Computed properties of Tl2Cd2CuO6 (I4/mmm)

Tl2Cd2CuO6 was modelled from Tl2Ba2CuO6 (I4/mmm) by replacing Ba by Cd.

The DFT code relaxed the cell in PBE, with the DFT code's soft PAW datasets, plane waves to 420 eV, Gaussian smearing of 0.1 eV. A copy was also relaxed with the machine-learned potential SevenNet-l3i5 and r2SCAN.

Computing times, on virtual CPUs of a shared Intel Xeon (Granite Rapids) server
Method | k-points | One run
PBE | 10×10×10 | 57 s on 1 CPU
r2SCAN | 10×10×10 | 2.5 min on 1 CPU
SevenNet-l3i5 | n/a | under 1 s on 1 CPU
One run is the wall time to compute the 11-atom cell from scratch, at fixed geometry with those k-points, plus any analysis of its bands, orbitals and charges, which differs between methods.

A machine-learned potential finds that this structure, once disturbed, distorts and gains at least 93 meV per atom. The density of states is a broadened average over interpolated bands, and can be 20% or more from the value at the Fermi level itself.

The crystal is tetragonal (I4/mmm). Its primitive cell in extended XYZ format, in Å:
11
Lattice="-2.6045 0 2.6045 -2.6045 0 -2.6045 0 -11.4234 2.6045" pbc="T T T"
O -2.605 -4.77 2.605
O -2.605 -6.653 0
O -2.605 -2.435 0
O -2.605 -8.988 2.605
O -1.302 0 1.302
O -1.302 0 -1.302
Cu -2.605 0 0
Cd -2.605 -1.683 2.605
Cd -2.605 -9.74 0
Tl -2.605 -6.917 2.605
Tl -2.605 -4.507 0

Property | PBE | SevenNet-l3i5 | r2SCAN
Formation energy (eV/atom) | −0.566 | −0.609 | −0.751
Volume per atom (Å³) | 14.09 | 14.06 | 13.42
Density of states within 0.4 eV of E_F (states/eV per atom) | 0.12 | n/a | 0.11

It has no band gap in PBE, and the states at the Fermi level are mainly Cu d and O p.

At 0 K, SevenNet-l3i5 finds it unstable, with imaginary vibration at the zone centre (down to 133i cm⁻¹).